Relaxed structures: MgGeP2

The amount of Bi in MgGeP2 was varied, by putting it in place of one P atom in cells of 64, 40 and 16 atoms. In each cell the atoms and the lattice relaxed.

Bi substituting for P in MgGeP2 (I-42d), 3.12% Bi, relaxed in HSE06 (our DFT code):
{"group": "C2", "cell": {"a": 24.242, "b": 11.554, "c": 11.59, "beta": 118.38}, "sites": [["Bi", "2a", 0, 0.318, 0], ["Ge", "4c", 0.0622, 0.6896, 0.6858], ["Ge", "4c", 0.0624, 0.1861, 0.686], ["Ge", "4c", 0.0625, 0.6875, 0.1877], ["Ge", "4c", 0.0669, 0.1828, 0.2027], ["Ge", "4c", 0.1874, 0.9343, 0.3137], ["Ge", "4c", 0.1879, 0.9368, 0.8141], ["Ge", "4c", 0.1882, 0.4371, 0.8098], ["Ge", "4c", 0.1884, 0.4355, 0.315], ["Mg", "4c", 0.0622, 0.9387, 0.9383], ["Mg", "4c", 0.0627, 0.4363, 0.4376], ["Mg", "4c", 0.0634, 0.9366, 0.4404], ["Mg", "4c", 0.0749, 0.4554, 0.933], ["Mg", "4c", 0.1869, 0.1861, 0.0639], ["Mg", "4c", 0.1878, 0.686, 0.5629], ["Mg", "4c", 0.1888, 0.6894, 0.0623], ["Mg", "4c", 0.1903, 0.1847, 0.5686], ["P", "2a", 0, 0.7963, 0], ["P", "2b", 0, 0.2964, 0.5], ["P", "2b", 0, 0.7988, 0.5], ["P", "4c", 0.0002, 0.5796, 0.253], ["P", "4c", 0.0003, 0.0745, 0.2543], ["P", "4c", 0.1244, 0.5625, 0.6396], ["P", "4c", 0.1246, 0.8126, 0.8597], ["P", "4c", 0.1247, 0.8109, 0.3608], ["P", "4c", 0.1258, 0.0599, 0.1451], ["P", "4c", 0.126, 0.0612, 0.642], ["P", "4c", 0.1276, 0.3095, 0.8579], ["P", "4c", 0.1284, 0.5659, 0.1471], ["P", "4c", 0.1288, 0.3109, 0.3701], ["P", "4c", 0.2491, 0.8273, 0.2492], ["P", "4c", 0.2496, 0.5461, 0.9982], ["P", "4c", 0.2498, 0.0449, 0.499], ["P", "4c", 0.25, 0.8269, 0.7504]]}

Bi substituting for P in MgGeP2 (I-42d), 3.12% Bi, relaxed in PBEsol (our DFT code):
{"group": "C2", "cell": {"a": 24.122, "b": 11.562, "c": 11.606, "beta": 118.57}, "sites": [["Bi", "2a", 0, 0.322, 0], ["Ge", "4c", 0.062, 0.6897, 0.6856], ["Ge", "4c", 0.0624, 0.6871, 0.1877], ["Ge", "4c", 0.0624, 0.1858, 0.6859], ["Ge", "4c", 0.0665, 0.1841, 0.2021], ["Ge", "4c", 0.1869, 0.9343, 0.3132], ["Ge", "4c", 0.1879, 0.9365, 0.8143], ["Ge", "4c", 0.1882, 0.437, 0.8093], ["Ge", "4c", 0.1886, 0.435, 0.3157], ["Mg", "4c", 0.0621, 0.9389, 0.9383], ["Mg", "4c", 0.0627, 0.4361, 0.4374], ["Mg", "4c", 0.0635, 0.9369, 0.4403], ["Mg", "4c", 0.077, 0.4566, 0.9337], ["Mg", "4c", 0.1869, 0.1854, 0.0642], ["Mg", "4c", 0.1877, 0.6857, 0.563], ["Mg", "4c", 0.1889, 0.6896, 0.0622], ["Mg", "4c", 0.1908, 0.1843, 0.5697], ["P", "2a", 0, 0.7963, 0], ["P", "2b", 0, 0.2965, 0.5], ["P", "2b", 0, 0.7995, 0.5], ["P", "4c", 0, 0.5789, 0.2527], ["P", "4c", 0.0003, 0.0745, 0.2541], ["P", "4c", 0.1242, 0.5624, 0.6391], ["P", "4c", 0.1244, 0.8105, 0.3611], ["P", "4c", 0.1245, 0.8126, 0.8599], ["P", "4c", 0.1252, 0.0603, 0.1446], ["P", "4c", 0.1262, 0.061, 0.642], ["P", "4c", 0.1281, 0.3084, 0.8581], ["P", "4c", 0.129, 0.5662, 0.1483], ["P", "4c", 0.1291, 0.3105, 0.3712], ["P", "4c", 0.2487, 0.8274, 0.2489], ["P", "4c", 0.2493, 0.5461, 0.998], ["P", "4c", 0.2496, 0.0448, 0.4985], ["P", "4c", 0.2499, 0.8263, 0.7505]]}

Bi substituting for P in MgGeP2 (I-42d), 3.12% Bi, relaxed in r2SCAN (our DFT code):
{"group": "C2", "cell": {"a": 24.249, "b": 11.561, "c": 11.597, "beta": 118.39}, "sites": [["Bi", "2a", 0, 0.3187, 0], ["Ge", "4c", 0.0622, 0.6896, 0.6858], ["Ge", "4c", 0.0624, 0.186, 0.686], ["Ge", "4c", 0.0625, 0.6875, 0.1878], ["Ge", "4c", 0.067, 0.1828, 0.2027], ["Ge", "4c", 0.1874, 0.9343, 0.3136], ["Ge", "4c", 0.1879, 0.9368, 0.8141], ["Ge", "4c", 0.1882, 0.437, 0.8098], ["Ge", "4c", 0.1884, 0.4355, 0.3151], ["Mg", "4c", 0.0622, 0.9387, 0.9383], ["Mg", "4c", 0.0627, 0.4363, 0.4377], ["Mg", "4c", 0.0634, 0.9366, 0.4403], ["Mg", "4c", 0.075, 0.4555, 0.9329], ["Mg", "4c", 0.1869, 0.186, 0.0639], ["Mg", "4c", 0.1878, 0.686, 0.5629], ["Mg", "4c", 0.1888, 0.6894, 0.0624], ["Mg", "4c", 0.1903, 0.1847, 0.5686], ["P", "2a", 0, 0.7964, 0], ["P", "2b", 0, 0.2964, 0.5], ["P", "2b", 0, 0.7989, 0.5], ["P", "4c", 0.0002, 0.5795, 0.2531], ["P", "4c", 0.0003, 0.0744, 0.2543], ["P", "4c", 0.1244, 0.5625, 0.6395], ["P", "4c", 0.1247, 0.8126, 0.8598], ["P", "4c", 0.1247, 0.8109, 0.3609], ["P", "4c", 0.1258, 0.06, 0.1451], ["P", "4c", 0.126, 0.0612, 0.6419], ["P", "4c", 0.1276, 0.3094, 0.858], ["P", "4c", 0.1284, 0.5659, 0.147], ["P", "4c", 0.1288, 0.3109, 0.3702], ["P", "4c", 0.2491, 0.8273, 0.2492], ["P", "4c", 0.2495, 0.5462, 0.9982], ["P", "4c", 0.2497, 0.0449, 0.499], ["P", "4c", 0.25, 0.8268, 0.7504]]}

Bi substituting for P in MgGeP2 (I-42d), 5% Bi, relaxed in HSE06 (our DFT code):
40
Lattice="8.7342 -2.8905 -5.3719 -8.705 2.8903 -5.3244 2.8934 8.6757 5.3404" pbc="T T T"
Mg -0.17 3.082 -8.306
Ge 3.028 -0.05 -8.159
P 4.354 -1.306 -6.709
Bi 1.469 1.507 -6.685
P -1.412 4.54 -6.682
Ge 5.779 -0.028 -5.391
Mg -2.836 2.855 -5.41
Ge 0.029 5.78 -5.324
Mg 3.111 3.089 -5.064
P 7.048 -1.493 -4.1
P -4.45 4.307 -4.108
P 4.595 7.191 -4.078
P -1.281 7.223 -4.028
P -1.341 1.432 -3.915
P 4.598 1.406 -3.948
P 1.249 4.38 -3.912
Mg 2.887 -0.008 -2.683
Ge 5.849 2.908 -2.667
Mg -2.887 5.738 -2.696
Mg 2.923 5.851 -2.651
Ge -0.012 8.662 -2.689
Ge -0.02 2.878 -2.637
P 4.356 4.167 -1.382
P -1.444 9.935 -1.363
P 1.456 1.619 -1.338
P -1.472 4.135 -1.302
P 10.209 4.114 -1.332
P -4.306 7.358 -1.327
P 1.41 7.399 -1.33
Ge 2.935 2.879 -0.041
Mg -0.011 5.781 -0.026
Mg 5.768 5.797 -0.007
Ge -2.866 8.648 -0.027
Mg -5.785 11.55 0.014
Ge 2.787 8.626 0.11
P 1.675 4.356 1.263
P -1.613 7.215 1.344
P 4.128 7.2 1.377
Ge 2.908 5.728 2.702
Mg -0.015 8.626 2.753

Bi substituting for P in MgGeP2 (I-42d), 5% Bi, relaxed in PBEsol (our DFT code):
40
Lattice="8.7494 -2.8918 -5.3338 -8.7187 2.8914 -5.2839 2.8981 8.6816 5.3009" pbc="T T T"
Ge 3.025 -0.034 -8.101
P 4.346 -1.306 -6.664
Bi 1.471 1.554 -6.635
P -1.402 4.533 -6.635
Ge 5.78 -0.036 -5.355
Mg -2.831 2.847 -5.382
Ge 0.034 5.78 -5.283
Mg 3.134 3.106 -4.979
P 7.054 -1.511 -4.085
P -4.446 4.301 -4.09
P 4.604 7.197 -4.05
P -1.292 7.222 -4.004
P -1.353 1.431 -3.872
P 4.611 1.395 -3.905
P 1.249 4.388 -3.864
Mg 8.531 0.202 -3.01
Mg 2.885 -0.011 -2.664
Mg -2.89 5.732 -2.677
Ge -0.018 8.661 -2.673
Ge -0.026 2.878 -2.609
Ge 5.87 2.907 -2.646
Mg 2.931 5.868 -2.63
P 4.363 4.172 -1.386
P -1.449 9.943 -1.358
P 1.459 1.617 -1.326
P -1.475 4.138 -1.277
P 10.231 4.115 -1.321
P -4.311 7.349 -1.313
P 1.415 7.41 -1.32
Ge 2.949 2.879 -0.048
Mg -0.002 5.787 -0.027
Mg 5.769 5.802 -0.009
Ge -2.868 8.65 -0.027
Mg -5.789 11.552 0.012
Ge 2.795 8.649 0.108
P 1.686 4.357 1.246
P -1.607 7.217 1.335
P 4.133 7.208 1.364
Ge 2.917 5.727 2.685
Mg -0.02 8.627 2.749

Bi substituting for P in MgGeP2 (I-42d), 5% Bi, relaxed in r2SCAN (our DFT code):
40
Lattice="8.7395 -2.8922 -5.3729 -8.711 2.892 -5.3265 2.8957 8.6813 5.3422" pbc="T T T"
Mg -0.173 3.084 -8.31
Ge 3.029 -0.051 -8.162
P 4.354 -1.308 -6.71
Bi 1.469 1.516 -6.686
P -1.413 4.542 -6.684
Ge 5.782 -0.029 -5.393
Mg -2.838 2.857 -5.411
Ge 0.029 5.783 -5.326
Mg 3.116 3.092 -5.063
P 7.053 -1.495 -4.102
P -4.452 4.309 -4.11
P 4.597 7.196 -4.08
P -1.283 7.227 -4.029
P -1.344 1.433 -3.915
P 4.6 1.406 -3.947
P 1.251 4.382 -3.914
Mg 2.889 -0.009 -2.682
Ge 5.853 2.91 -2.666
Mg -2.89 5.742 -2.698
Mg 2.926 5.855 -2.652
Ge -0.012 8.667 -2.69
Ge -0.021 2.88 -2.637
P 4.359 4.172 -1.382
P -1.444 9.942 -1.363
P 1.456 1.619 -1.338
P -1.474 4.139 -1.303
P 10.214 4.117 -1.333
P -4.308 7.362 -1.328
P 1.412 7.402 -1.331
Ge 2.937 2.881 -0.042
Mg -0.011 5.784 -0.027
Mg 5.772 5.8 -0.005
Ge -2.868 8.654 -0.027
Mg -5.789 11.556 0.012
Ge 2.788 8.632 0.112
P 1.674 4.358 1.264
P -1.613 7.219 1.344
P 4.132 7.206 1.379
Ge 2.91 5.731 2.703
Mg -0.016 8.631 2.753

Bi substituting for P in MgGeP2 (I-42d), 12.5% Bi, relaxed in HSE06 (our DFT code):
16
Lattice="2.9876 2.9073 -5.4176 2.9131 2.9102 5.3788 5.9097 -5.8265 -0.0419" pbc="T T T"
P 7.145 -1.504 -4.069
P 4.718 1.364 -4.045
P 7.378 -4.229 -1.39
P 4.417 -1.694 -1.364
Bi 10.383 -1.418 -1.443
P 7.399 1.593 -1.399
Mg 5.91 -0.013 -0.113
Ge 8.843 2.844 -0.08
Ge 8.79 -2.968 -0.002
Mg 0.204 0.167 0.304
P 7.522 -1.455 1.281
P 4.271 1.409 1.256
Mg 5.683 -2.739 2.446
Ge 3.068 -0.079 2.598
Ge 8.791 -0.051 2.674
Mg 5.872 2.876 2.658

Bi substituting for P in MgGeP2 (I-42d), 12.5% Bi, relaxed in PBEsol (our DFT code):
16
Lattice="2.9977 2.9057 -5.3713 2.9194 2.9077 5.3304 5.9285 -5.8249 -0.043" pbc="T T T"
P 7.159 -1.532 -4.035
P 4.739 1.344 -3.987
P 7.405 -4.238 -1.375
Bi 10.42 -1.364 -1.447
P 7.414 1.592 -1.393
P 4.429 -1.701 -1.34
Mg 5.932 -0.016 -0.123
Ge 8.866 2.827 -0.077
Ge 8.831 -2.954 -0.024
Mg 0.235 0.175 0.352
P 4.288 1.409 1.224
P 7.543 -1.463 1.26
Mg 5.667 -2.724 2.381
Ge 3.074 -0.062 2.574
Mg 5.883 2.86 2.639
Ge 8.808 -0.07 2.658

Bi substituting for P in MgGeP2 (I-42d), 12.5% Bi, relaxed in r2SCAN (our DFT code):
16
Lattice="2.9888 2.9095 -5.4207 2.9156 2.9122 5.3825 5.9132 -5.8306 -0.0411" pbc="T T T"
P 7.152 -1.506 -4.072
P 4.72 1.365 -4.046
P 7.384 -4.234 -1.391
P 4.419 -1.695 -1.364
Bi 10.389 -1.411 -1.443
P 7.401 1.593 -1.398
Mg 5.913 -0.013 -0.112
Ge 8.847 2.844 -0.079
Ge 8.795 -2.97 0
Mg 0.207 0.167 0.303
P 7.524 -1.457 1.284
P 4.274 1.411 1.257
Mg 5.683 -2.74 2.448
Ge 3.07 -0.08 2.6
Ge 8.797 -0.052 2.676
Mg 5.877 2.876 2.661

Bi substituting for P in MgGeP2 (I-42d), 12.5% Bi, relaxed in MS2 (VASP):
16
Lattice="2.9781 2.8995 -5.4342 2.9119 2.9037 5.4004 5.9019 -5.8152 -0.0382" pbc="T T T"
P 7.14 -1.505 -4.081
P 4.701 1.356 -4.05
P 7.366 -4.232 -1.39
P 4.405 -1.683 -1.371
Bi 10.375 -1.403 -1.438
P 7.383 1.575 -1.396
Mg 5.896 -0.017 -0.11
Ge 8.826 2.833 -0.076
Ge 8.778 -2.96 0
Mg 0.216 0.172 0.316
P 7.499 -1.453 1.29
P 4.273 1.408 1.26
Mg 5.672 -2.736 2.461
Ge 3.068 -0.078 2.613
Ge 8.779 -0.057 2.689
Mg 5.86 2.868 2.669
